Orthorhombic Li3Nb2VCo3Al3 from first principles

This crystal was built from LiNbCoAl (F-43m) by replacing 33.3% of the Nb by V in an ordered pattern.

Structure relaxed by HSE06 in our DFT code. Relaxed separately: r2SCAN (our DFT code), the machine-learned potential PET-OMat-S+D3(BJ) and the hybrid revPBE0 (our DFT code).

Computing times, on virtual CPUs of a shared AMD EPYC server
Method | k-points | One run
HSE06 (our DFT code) | 6×6×6 | 1.9 min on 4 CPUs
r2SCAN (our DFT code) | 6×6×6 | 90 s on 1 CPU
r2SCAN (Quantum ESPRESSO) | 6×6×6 | not given
revPBE0 (our DFT code) | 4×4×4 | 90 s on 2 CPUs
PET-OMat-S+D3(BJ) | n/a | under 1 s on 1 CPU
One run is the wall time to compute the 12-atom cell from scratch, at fixed geometry with those k-points, plus any analysis of its bands, orbitals and charges, which differs between methods. Semilocal runs correct the energies, forces and stresses of revPBE0 (our DFT code) for a coarse k-mesh, and a single run's time leaves them out.

The properties listed below are for a state with no moment on Co. revPBE0 is a global hybrid on revPBE. revPBE0 typically makes a semiconductor's gap 0.6 eV too wide.

data_Li3Nb2VCo3Al3
_symmetry_space_group_name_H-M 'Imm2'
_symmetry_Int_Tables_number 44
_cell_length_a 4.12
_cell_length_b 12.348
_cell_length_c 5.829
_cell_angle_alpha 90
_cell_angle_beta 90
_cell_angle_gamma 90
loop_
_atom_site_label
_atom_site_fract_x
_atom_site_fract_y
_atom_site_fract_z
Li1 0 0 0.0124
Li2 0 0.3382 0.993
Al1 0 0.5 0.2501
Al2 0 0.1661 0.2503
Co1 0 0 0.4918
Co2 0 0.3369 0.5052
V1 0.5 0 0.2471
Nb1 0 0.1664 0.7508

Property | HSE06 | r2SCAN | PET-OMat-S+D3(BJ) | revPBE0
Band gap (eV) | 0.92 | 0.54 | n/a | 1.55
Formation energy (eV/atom) | −0.191 | −0.285 | −0.357 | n/a
Volume per atom (Å³) | 12.35 | 12.57 | 12.34 | 12.50
Bulk modulus (GPa) | n/a | n/a | 150 | 156
Shear modulus (GPa) | n/a | n/a | 98 | 99
Debye temperature from elasticity (K) | n/a | n/a | 588 | 593

In HSE06 the gap is indirect.

At 0 K, HSE06 finds no imaginary vibration at the zone centre. Its HSE06 energy of mixing from LiNbCoAl and LiVCoAl in the F-43m structure is +9 meV/atom.